Tetragonal NaCuO from first principles

NaCuO was derived from LiCuO (Cmme; itself made from Cu2O by substitution) by replacing Li by Na.

How was it computed?
We optimised the atoms and lattice with plane-wave PBE in VASP, keeping the symmetry. For comparison we relaxed it with the machine-learned potential MACE-MPA-0.

Computing times, on virtual CPUs of a shared server
Method | k-points | One run
PBE (VASP) | 6×6×6 | 2.1 min on 1 CPU
MACE-MPA-0 | n/a | under 1 s on 1 CPU
One run is the wall time to compute the 6-atom cell from scratch, at fixed geometry with those k-points, plus any analysis of its bands, orbitals and charges, which differs between methods.

An atom moved by 0.9 Å as the cell relaxed, so its bonds may not be those that it was built with. The cell's proportions changed by 62% as it relaxed.

Where are the atoms?
The crystal is tetragonal (P4/mmm). Its 6-atom cell in extended XYZ format, in Å:
6
Lattice="3.6385 -3.4845 0 3.6385 3.4845 0 0 0 3.484" pbc="T T T"
Na 3.639 0 1.742
Na 0 0 1.742
O 3.639 1.742 0
O 3.639 -1.742 3.484
Cu 1.819 1.742 0
Cu 1.819 -1.742 0

Na has 4 O at 2.46 Å.

What does the calculation predict?
Property | Method and value
Band gap (eV) | PBE gives 0.38
Formation energy (eV/atom) | PBE gives −0.908, MACE-MPA-0 gives −0.963
Volume per atom (Å³) | PBE gives 14.72, MACE-MPA-0 gives 15.00
Bulk modulus (GPa) | PBE gives 58, MACE-MPA-0 gives 56
Harmonic-mean electron mass (m_e) | PBE gives 0.541
Shear modulus (GPa) | PBE gives 34, MACE-MPA-0 gives 34

In PBE the valence edge is mainly Cu d and O p; the conduction edge is mainly Cu d.

What has been measured?
A sample of this composition has been made, with a cell that fits I4/mmm (quoted by Hoppe et al., 1969).

What is known of its stability?
At 0 K, PBE finds no imaginary vibration at the zone centre, though MACE-MPA-0 finds it unstable, with imaginary vibration in a supercell of 48 atoms (down to 56i cm⁻¹).